Relaxed structures: AuBiNb2O6

Biaxial strain was applied to AuBiNb2O6 in the (100) plane. Positive strain is tensile. Indices refer to the conventional cell of the ordered crystal (Pmm2). The atoms and the rest of the lattice relaxed, so that the only stress is the imposed one.

AuBiNb2O6 (Pmm2), -1.5% biaxial strain in the (100) plane, relaxed in PBEsol (VASP):
{"group": "Pmm2", "cell": {"a": 3.711, "b": 7.486, "c": 4.582}, "sites": [["Au", "1a", 0, 0, 0.0292], ["Bi", "1b", 0, 0.5, 0.8216], ["Nb", "2h", 0.5, 0.2229, 0.3675], ["O", "1c", 0.5, 0, 0.5861], ["O", "1d", 0.5, 0.5, 0.496], ["O", "2g", 0, 0.2689, 0.4965], ["O", "2h", 0.5, 0.2962, 0.9794]]}

AuBiNb2O6 (Pmm2), -3% biaxial strain in the (100) plane, relaxed in PBEsol (VASP):
{"group": "Pmm2", "cell": {"a": 3.753, "b": 7.372, "c": 4.512}, "sites": [["Au", "1a", 0, 0, 0.0286], ["Bi", "1b", 0, 0.5, 0.8284], ["Nb", "2h", 0.5, 0.2239, 0.3699], ["O", "1c", 0.5, 0, 0.5958], ["O", "1d", 0.5, 0.5, 0.4935], ["O", "2g", 0, 0.2706, 0.4936], ["O", "2h", 0.5, 0.2948, 0.9732]]}

AuBiNb2O6 (Pmm2), -4.5% biaxial strain in the (100) plane, relaxed in PBEsol (VASP):
{"group": "Pmm2", "cell": {"a": 3.797, "b": 7.258, "c": 4.442}, "sites": [["Au", "1a", 0, 0, 0.0281], ["Bi", "1b", 0, 0.5, 0.8363], ["Nb", "2h", 0.5, 0.2249, 0.3723], ["O", "1c", 0.5, 0, 0.6051], ["O", "1d", 0.5, 0.5, 0.4902], ["O", "2g", 0, 0.2724, 0.4907], ["O", "2h", 0.5, 0.2938, 0.967]]}

AuBiNb2O6 (Pmm2), -4.5% biaxial strain in the (100) plane, other dimensions held, relaxed in PBEsol (VASP):
{"group": "Pmm2", "cell": {"a": 3.672, "b": 7.258, "c": 4.442}, "sites": [["Au", "1a", 0, 0, 0.0212], ["Bi", "1b", 0, 0.5, 0.8392], ["Nb", "2h", 0.5, 0.2219, 0.3696], ["O", "1c", 0.5, 0, 0.6108], ["O", "1d", 0.5, 0.5, 0.4797], ["O", "2g", 0, 0.2672, 0.5015], ["O", "2h", 0.5, 0.2933, 0.9633]]}
